Relaxed structures: KIrS2

In KIrS2, every S atom was replaced by O, Se or Te. Each began in the structure of KIrS2, and the atoms and the lattice relaxed within its symmetry.

KIrS2 (P-3m1), relaxed in GAM (VASP):
{"group": "P-3m1", "cell": {"a": 3.701, "c": 6.977}, "sites": [["Ir", "1b", 0, 0, 0.5], ["K", "1a", 0, 0, 0], ["S", "2d", "1/3", "2/3", 0.338]]}

KIrO2 (P-3m1), relaxed in PBEsol (our DFT code):
{"group": "P-3m1", "cell": {"a": 3.223, "c": 5.879}, "sites": [["Ir", "1b", 0, 0, 0.5], ["K", "1a", 0, 0, 0], ["O", "2d", "1/3", "2/3", 0.34]]}

KIrO2 (P-3m1), relaxed in r2SCAN (our DFT code):
{"group": "P-3m1", "cell": {"a": 3.225, "c": 5.942}, "sites": [["Ir", "1b", 0, 0, 0.5], ["K", "1a", 0, 0, 0], ["O", "2d", "1/3", "2/3", 0.3374]]}

KIrO2 (P-3m1), relaxed in GAM (VASP):
{"group": "P-3m1", "cell": {"a": 3.282, "c": 6.054}, "sites": [["Ir", "1b", 0, 0, 0.5], ["K", "1a", 0, 0, 0], ["O", "2d", "1/3", "2/3", 0.3369]]}

KIrSe2 (P-3m1), relaxed in HSE06 (our DFT code):
{"group": "P-3m1", "cell": {"a": 3.844, "c": 7.218}, "sites": [["Ir", "1b", 0, 0, 0.5], ["K", "1a", 0, 0, 0], ["Se", "2d", "1/3", "2/3", 0.3343]]}

KIrSe2 (P-3m1), relaxed in PBEsol (our DFT code):
{"group": "P-3m1", "cell": {"a": 3.85, "c": 7.087}, "sites": [["Ir", "1b", 0, 0, 0.5], ["K", "1a", 0, 0, 0], ["Se", "2d", "1/3", "2/3", 0.3344]]}

KIrSe2 (P-3m1), relaxed in GAM (VASP):
{"group": "P-3m1", "cell": {"a": 3.924, "c": 7.297}, "sites": [["Ir", "1b", 0, 0, 0.5], ["K", "1a", 0, 0, 0], ["Se", "2d", "1/3", "2/3", 0.3359]]}

KIrTe2 (P-3m1), relaxed in HSE06 (our DFT code):
{"group": "P-3m1", "cell": {"a": 4.092, "c": 7.746}, "sites": [["Ir", "1b", 0, 0, 0.5], ["K", "1a", 0, 0, 0], ["Te", "2d", "1/3", "2/3", 0.3352]]}

KIrTe2 (P-3m1), relaxed in PBEsol (our DFT code):
{"group": "P-3m1", "cell": {"a": 4.095, "c": 7.607}, "sites": [["Ir", "1b", 0, 0, 0.5], ["K", "1a", 0, 0, 0], ["Te", "2d", "1/3", "2/3", 0.3344]]}

KIrTe2 (P-3m1), relaxed in GAM (VASP):
{"group": "P-3m1", "cell": {"a": 4.187, "c": 7.808}, "sites": [["Ir", "1b", 0, 0, 0.5], ["K", "1a", 0, 0, 0], ["Te", "2d", "1/3", "2/3", 0.3389]]}

KIrSe2 (P-3m1), held on the lattice of KIrS2, relaxed in HSE06 (our DFT code):
{"group": "P-3m1", "cell": {"a": 3.672, "c": 6.931}, "sites": [["Ir", "1b", 0, 0, 0.5], ["K", "1a", 0, 0, 0], ["Se", "2d", "1/3", "2/3", 0.3209]]}

KIrSe2 (P-3m1), held on the lattice of KIrS2, relaxed in PBEsol (our DFT code):
{"group": "P-3m1", "cell": {"a": 3.673, "c": 6.818}, "sites": [["Ir", "1b", 0, 0, 0.5], ["K", "1a", 0, 0, 0], ["Se", "2d", "1/3", "2/3", 0.3198]]}

KIrSe2 (P-3m1), held on the lattice of KIrS2, relaxed in r2SCAN (our DFT code):
{"group": "P-3m1", "cell": {"a": 3.684, "c": 6.922}, "sites": [["Ir", "1b", 0, 0, 0.5], ["K", "1a", 0, 0, 0], ["Se", "2d", "1/3", "2/3", 0.3193]]}

KIrSe2 (P-3m1), held on the lattice of KIrS2, relaxed in GAM (VASP):
{"group": "P-3m1", "cell": {"a": 3.701, "c": 6.977}, "sites": [["Ir", "1b", 0, 0, 0.5], ["K", "1a", 0, 0, 0], ["Se", "2d", "1/3", "2/3", 0.3218]]}
